Relaxed structures: LaScC

Films of LaScC with (010) faces were cut to different thicknesses. Each has the bulk's composition, and bare surfaces. Indices refer to the conventional cell of the ordered crystal (Pmmn). The in-plane lattice was held at the bulk's, and all atoms relaxed.

The (010) surface of LaScC (Pmmn), 4.6 Å film, relaxed in r2SCAN:
6
Lattice="8.5043 0 0 0 3.5614 0 0 0 15.289" pbc="T T F"
La 1.576 1.781 6.432
Sc 4.839 1.781 6.548
C 3.342 0 6.59
Sc 3.665 0 8.741
C 5.162 1.781 8.699
La 6.928 0 8.857

The (010) surface of LaScC (Pmmn), 4.6 Å film, relaxed in PBEsol:
6
Lattice="8.3291 0 0 0 3.4913 0 0 0 15.289" pbc="T T F"
La 1.519 1.746 6.437
C 3.269 0 6.59
Sc 4.76 1.746 6.552
Sc 3.569 0 8.737
C 5.06 1.746 8.699
La 6.81 0 8.852

The (010) surface of LaScC (Pmmn), 9.2 Å film, relaxed in r2SCAN:
12
Lattice="8.5043 0 0 0 3.5614 0 0 0 19.867" pbc="T T F"
La 1.569 1.781 6.394
C 3.304 0 6.537
Sc 4.778 1.781 6.558
C 5.099 1.781 8.723
Sc 3.591 0 8.812
La 6.953 0 8.785
C 3.405 0 11.144
La 1.551 1.781 11.082
Sc 4.914 1.781 11.055
Sc 3.727 0 13.309
C 5.2 1.781 13.33
La 6.935 0 13.473

The (010) surface of LaScC (Pmmn), 9.2 Å film, relaxed in PBEsol:
12
Lattice="8.3291 0 0 0 3.4913 0 0 0 19.867" pbc="T T F"
La 1.509 1.746 6.392
C 3.225 0 6.554
Sc 4.702 1.746 6.583
C 5.022 1.746 8.736
Sc 3.501 0 8.816
La 6.83 0 8.796
C 3.308 0 11.131
La 1.499 1.746 11.071
Sc 4.828 1.746 11.051
Sc 3.627 0 13.284
C 5.104 1.746 13.313
La 6.82 0 13.475

The (010) surface of LaScC (Pmmn), 13.7 Å film, relaxed in r2SCAN:
18
Lattice="8.5043 0 0 0 3.5614 0 0 0 24.4451" pbc="T T F"
La 1.575 1.781 6.328
C 3.299 0 6.502
Sc 4.778 1.781 6.539
C 5.105 1.781 8.697
Sc 3.598 0 8.79
La 6.958 0 8.792
C 3.372 0 11.067
La 1.55 1.781 11.121
Sc 4.867 1.781 11.066
La 6.954 0 13.324
Sc 3.638 0 13.379
C 5.132 1.781 13.378
C 3.4 0 15.748
La 1.547 1.781 15.653
Sc 4.906 1.781 15.655
Sc 3.726 0 17.906
C 5.205 1.781 17.943
La 6.929 0 18.117

The (010) surface of LaScC (Pmmn), 13.7 Å film, relaxed in PBEsol:
18
Lattice="8.3291 0 0 0 3.4913 0 0 0 24.4451" pbc="T T F"
La 1.533 1.746 6.347
C 3.236 0 6.539
Sc 4.72 1.746 6.586
C 5.039 1.746 8.731
Sc 3.519 0 8.812
La 6.85 0 8.822
C 3.283 0 11.072
La 1.502 1.746 11.118
Sc 4.79 1.746 11.077
La 6.827 0 13.327
Sc 3.539 0 13.368
C 5.046 1.746 13.373
La 1.479 1.746 15.623
Sc 4.81 1.746 15.633
C 3.29 0 15.714
Sc 3.609 0 17.859
C 5.093 1.746 17.906
La 6.796 0 18.098

The (010) surface of LaScC (Pmmn), 18.3 Å film, relaxed in r2SCAN:
24
Lattice="8.5043 0 0 0 3.5614 0 0 0 29.0231" pbc="T T F"
La 1.58 1.781 6.31
C 3.306 0 6.477
Sc 4.783 1.781 6.515
C 5.107 1.781 8.674
Sc 3.605 0 8.765
La 6.959 0 8.771
C 3.372 0 11.04
La 1.546 1.781 11.069
Sc 4.863 1.781 11.052
La 6.956 0 13.338
Sc 3.643 0 13.362
C 5.131 1.781 13.351
C 3.373 0 15.672
La 1.549 1.781 15.685
Sc 4.861 1.781 15.661
Sc 3.642 0 17.971
La 6.959 0 17.954
C 5.133 1.781 17.983
C 3.398 0 20.349
La 1.545 1.781 20.252
Sc 4.899 1.781 20.258
Sc 3.721 0 22.508
C 5.198 1.781 22.546
La 6.924 0 22.713

The (010) surface of LaScC (Pmmn), 18.3 Å film, relaxed in PBEsol:
24
Lattice="8.3291 0 0 0 3.4913 0 0 0 29.0231" pbc="T T F"
La 1.534 1.746 6.353
C 3.24 0 6.537
Sc 4.722 1.746 6.585
C 5.04 1.746 8.729
Sc 3.525 0 8.811
La 6.85 0 8.823
C 3.279 0 11.068
La 1.499 1.746 11.091
Sc 4.788 1.746 11.083
Sc 3.55 0 13.371
La 6.836 0 13.353
C 5.055 1.746 13.364
C 3.274 0 15.659
La 1.493 1.746 15.67
Sc 4.78 1.746 15.652
Sc 3.541 0 17.94
La 6.83 0 17.932
C 5.05 1.746 17.955
La 1.48 1.746 20.201
Sc 4.804 1.746 20.212
C 3.289 0 20.294
Sc 3.607 0 22.438
C 5.089 1.746 22.486
La 6.795 0 22.67
